Relaxed structures: PtPdTe4

Films of PtPdTe4 with (110) faces were cut to different thicknesses. Each has the bulk's composition, and bare surfaces. Indices refer to the conventional cell of the ordered crystal (C2/m). The in-plane lattice was held at the bulk's, and all atoms relaxed.

PtPdTe4 (C2/m), relaxed in r2SCAN:
{"group": "C2/m", "cell": {"a": 22.537, "b": 4.057, "c": 7.035, "beta": 108.0}, "sites": [["Pd", "4i", 0.125, 0.5, 0.6249], ["Pt", "4i", 0.1251, 0, 0.1267], ["Te", "4i", 0.0612, 0, 0.3945], ["Te", "4i", 0.0613, 0.5, 0.8977], ["Te", "4i", 0.1885, 0.5, 0.3531], ["Te", "4i", 0.1892, 0, 0.858]]}

PtPdTe4 (C2/m), relaxed in PBEsol:
{"group": "C2/m", "cell": {"a": 21.611, "b": 4.037, "c": 7.003, "beta": 108.77}, "sites": [["Pd", "4i", 0.1249, 0.5, 0.6243], ["Pt", "4i", 0.1251, 0, 0.1262], ["Te", "4i", 0.0589, 0.5, 0.894], ["Te", "4i", 0.059, 0, 0.3923], ["Te", "4i", 0.1909, 0.5, 0.3559], ["Te", "4i", 0.1914, 0, 0.8588]]}

The (110) surface of PtPdTe4 (C2/m), 4.0 Å film, relaxed in r2SCAN:
12
Lattice="7.0354 0.002 0 -3.4888 10.9056 0 0 0 16.4936" pbc="T T F"
Te 1.818 9.969 6.909
Te 5.234 1.797 6.97
Te 1.517 5.058 7.128
Te -1.581 7.146 7.625
Pd 3.127 3.142 7.871
Pt 0.132 3.162 8.125
Pt 3.414 8.562 8.369
Pd 0.42 8.582 8.623
Te 5.128 4.578 8.869
Te 2.029 6.666 9.365
Te -1.687 9.927 9.524
Te 1.729 1.755 9.585

The (110) surface of PtPdTe4 (C2/m), 4.0 Å film, relaxed in PBEsol:
12
Lattice="7.0025 -0.0004 0 -3.476 10.4294 0 0 0 16.4936" pbc="T T F"
Te 5.227 1.765 6.869
Te 1.792 9.48 6.862
Te 1.612 4.935 7.027
Te -1.658 6.883 7.612
Pd 3.134 3.032 7.869
Pt 0.233 3.026 7.996
Pt 3.293 8.183 8.498
Pd 0.392 8.178 8.624
Te 5.185 4.326 8.882
Te 1.915 6.274 9.466
Te 1.735 1.73 9.631
Te -1.701 9.444 9.625

The (110) surface of PtPdTe4 (C2/m), 7.9 Å film, relaxed in r2SCAN:
24
Lattice="7.0354 0.002 0 -3.4888 10.9056 0 0 0 20.4542" pbc="T T F"
Te 1.329 9.887 6.588
Pt 3.417 8.452 7.149
Te -1.467 7.026 7.163
Te 1.211 4.325 7.66
Te 5.544 1.448 7.882
Pd 3.455 3.044 7.984
Te -2.178 10.141 8.571
Te 2.048 6.936 8.693
Pd 0.002 8.632 8.7
Te 4.848 4.936 9.478
Pt -0.043 3.451 9.831
Te 2.188 2.13 10.136
Te 1.359 10.411 10.318
Pt 3.59 9.089 10.623
Te -1.301 7.604 10.976
Pd 3.545 3.909 11.754
Te 1.499 5.604 11.761
Te 5.725 2.399 11.883
Pd 0.092 9.497 12.47
Te 1.492 0.187 12.572
Te 2.336 8.215 12.794
Pt 0.13 4.088 13.305
Te 5.015 5.514 13.292
Te 2.218 2.654 13.866

The (110) surface of PtPdTe4 (C2/m), 7.9 Å film, relaxed in PBEsol:
24
Lattice="7.0025 -0.0004 0 -3.476 10.4294 0 0 0 20.4542" pbc="T T F"
Te 1.339 9.433 6.605
Pt 3.445 8.043 7.082
Te -1.39 6.653 7.181
Te 1.194 4.136 7.697
Te 5.615 1.501 7.93
Pd 3.438 2.912 7.989
Te -2.178 9.759 8.53
Pd 0.015 8.303 8.714
Te 2.13 6.755 8.862
Te 4.796 4.717 9.483
Pt -0.034 3.291 9.875
Te 2.192 1.946 10.131
Te 1.334 10.045 10.323
Pt 3.561 8.7 10.579
Te -1.27 7.274 10.971
Te 1.396 5.236 11.592
Pd 3.511 3.688 11.74
Te 5.704 2.232 11.924
Te 1.387 0.061 12.525
Pd 0.088 9.079 12.465
Te 2.333 7.855 12.758
Te 4.916 5.337 13.273
Pt 0.081 3.948 13.373
Te 2.187 2.557 13.85

The (110) surface of PtPdTe4 (C2/m), 11.9 Å film, relaxed in r2SCAN:
36
Lattice="7.0354 0.002 0 -3.4888 10.9056 0 0 0 24.4148" pbc="T T F"
Te 1.345 9.266 6.456
Pt 3.608 8.242 7.086
Te -1.169 6.924 7.195
Te 1.358 4.23 7.56
Te 5.771 1.57 8.142
Pd 3.551 2.969 8.05
Te -2.157 10.056 8.445
Pd 0.123 8.67 8.795
Te 4.9 4.897 9.136
Te 2.361 7.245 9.151
Pt -0.008 3.402 9.726
Te 2.229 2.009 10.094
Te 1.408 10.563 10.24
Pt 3.628 9.142 10.656
Te -1.097 7.851 11.061
Te 1.164 5.089 11.464
Pd 3.472 3.788 11.675
Te 5.772 2.516 11.955
Te -2.225 10.841 12.46
Pd 0.075 9.569 12.739
Te 2.383 8.268 12.951
Te 4.644 5.506 13.354
Pt -0.08 4.215 13.759
Te 2.139 2.795 14.175
Te 4.807 0.443 14.321
Pt 3.555 9.955 14.688
Te 1.186 6.112 15.263
Te -1.353 8.46 15.279
Pd 3.425 4.687 15.62
Te 5.705 3.301 15.97
Te 1.265 0.881 16.273
Pd -0.004 10.389 16.364
Te 2.189 9.127 16.854
Te 4.717 6.433 17.22
Pt -0.06 5.116 17.329
Te 2.202 4.091 17.959

The (110) surface of PtPdTe4 (C2/m), 11.9 Å film, relaxed in PBEsol:
36
Lattice="7.0025 -0.0004 0 -3.476 10.4294 0 0 0 24.4148" pbc="T T F"
Te 1.312 9.271 6.628
Pt 3.486 7.992 7.083
Te -1.3 6.677 7.174
Te 1.304 4.232 7.625
Pd 3.48 2.911 8.036
Te 5.688 1.53 8.065
Te -2.234 9.753 8.521
Pd 0.024 8.341 8.784
Te 2.228 6.868 9.048
Te 4.811 4.73 9.356
Pt 0.008 3.329 9.758
Te 2.224 1.934 10.103
Te 1.286 10.091 10.375
Pt 3.535 8.735 10.662
Te -1.187 7.408 10.991
Te 1.215 5.001 11.543
Pd 3.502 3.681 11.694
Te 5.779 2.36 11.921
Te -2.253 10.411 12.494
Pd 0.025 9.091 12.721
Te 2.311 7.77 12.872
Te 4.714 5.363 13.424
Pt -0.009 4.037 13.753
Te 2.241 2.68 14.04
Te 4.778 0.408 14.312
Pt 3.518 9.442 14.656
Te -1.285 8.041 15.059
Te 1.298 5.903 15.367
Pd 3.502 4.43 15.631
Te 5.76 3.018 15.894
Te 1.314 0.812 16.35
Pd 0.047 9.861 16.378
Te 2.222 8.54 16.79
Te 4.826 6.094 17.241
Pt 0.04 4.779 17.331
Te 2.214 3.501 17.787
